Relaxed structures: CaFeIrGe2

Biaxial strain was applied to CaFeIrGe2 in the (100) plane. Positive strain is tensile. The atoms and the rest of the lattice relaxed, so that the only stress is the imposed one.

CaFeIrGe2 (I-4m2), spin-polarized, relaxed in r2SCAN:
{"group": "I-4m2", "cell": {"a": 4.051, "c": 10.709}, "sites": [["Ca", "2a", 0, 0, 0], ["Fe", "2c", 0, 0.5, 0.25], ["Ge", "4e", 0, 0, 0.3801], ["Ir", "2d", 0, 0.5, 0.75]]}

CaFeIrGe2 (I-4m2), -0.75% biaxial strain in the (100) plane, spin-polarized, relaxed in r2SCAN:
{"group": "Imm2", "cell": {"a": 4.021, "b": 4.078, "c": 10.627}, "sites": [["Ca", "2a", 0, 0, 0.0002], ["Fe", "2b", 0, 0.5, 0.7491], ["Ge", "2a", 0, 0, 0.3801], ["Ge", "2a", 0, 0, 0.6198], ["Ir", "2b", 0, 0.5, 0.2508]]}

CaFeIrGe2 (I-4m2), -0.75% biaxial strain in the (100) plane, spin-polarized, relaxed in PBEsol:
{"group": "Imm2", "cell": {"a": 4.027, "b": 4.082, "c": 10.187}, "sites": [["Ca", "2a", 0, 0, 0.0004], ["Fe", "2b", 0, 0.5, 0.749], ["Ge", "2a", 0, 0, 0.3734], ["Ge", "2a", 0, 0, 0.626], ["Ir", "2b", 0, 0.5, 0.2511]]}

CaFeIrGe2 (I-4m2), +0.75% biaxial strain in the (100) plane, spin-polarized, relaxed in r2SCAN:
{"group": "Imm2", "cell": {"a": 4.025, "b": 4.082, "c": 10.787}, "sites": [["Ca", "2b", 0, 0.5, 0.0001], ["Fe", "2a", 0, 0, 0.7491], ["Ge", "2b", 0, 0.5, 0.3799], ["Ge", "2b", 0, 0.5, 0.62], ["Ir", "2a", 0, 0, 0.2508]]}

CaFeIrGe2 (I-4m2), +0.75% biaxial strain in the (100) plane, spin-polarized, relaxed in PBEsol:
{"group": "Imm2", "cell": {"a": 4.033, "b": 4.088, "c": 10.341}, "sites": [["Ca", "2b", 0, 0.5, 0.0004], ["Fe", "2a", 0, 0, 0.749], ["Ge", "2b", 0, 0.5, 0.373], ["Ge", "2b", 0, 0.5, 0.6265], ["Ir", "2a", 0, 0, 0.2511]]}

CaFeIrGe2 (I-4m2), +1.5% biaxial strain in the (100) plane, spin-polarized, relaxed in r2SCAN:
{"group": "Imm2", "cell": {"a": 3.998, "b": 4.112, "c": 10.867}, "sites": [["Ca", "2a", 0, 0, 0.0002], ["Fe", "2b", 0, 0.5, 0.7483], ["Ge", "2a", 0, 0, 0.3797], ["Ge", "2a", 0, 0, 0.6202], ["Ir", "2b", 0, 0.5, 0.2517]]}

CaFeIrGe2 (I-4m2), +1.5% biaxial strain in the (100) plane, spin-polarized, relaxed in PBEsol:
{"group": "Imm2", "cell": {"a": 4.009, "b": 4.118, "c": 10.418}, "sites": [["Ca", "2a", 0, 0, 0.0007], ["Fe", "2b", 0, 0.5, 0.7481], ["Ge", "2a", 0, 0, 0.3725], ["Ge", "2a", 0, 0, 0.6266], ["Ir", "2b", 0, 0.5, 0.2522]]}

CaFeIrGe2 (I-4m2), +1.5% biaxial strain in the (100) plane, other dimensions held, spin-polarized, relaxed in r2SCAN:
{"group": "Imm2", "cell": {"a": 4.052, "b": 4.112, "c": 10.867}, "sites": [["Ca", "2a", 0, 0, 0.0001], ["Fe", "2b", 0, 0.5, 0.7491], ["Ge", "2a", 0, 0, 0.3787], ["Ge", "2a", 0, 0, 0.6213], ["Ir", "2b", 0, 0.5, 0.2509]]}

CaFeIrGe2 (I-4m2), +1.5% biaxial strain in the (100) plane, other dimensions held, spin-polarized, relaxed in PBEsol:
{"group": "Imm2", "cell": {"a": 4.058, "b": 4.118, "c": 10.418}, "sites": [["Ca", "2a", 0, 0, 0.0004], ["Fe", "2b", 0, 0.5, 0.749], ["Ge", "2a", 0, 0, 0.3716], ["Ge", "2a", 0, 0, 0.6278], ["Ir", "2b", 0, 0.5, 0.2512]]}
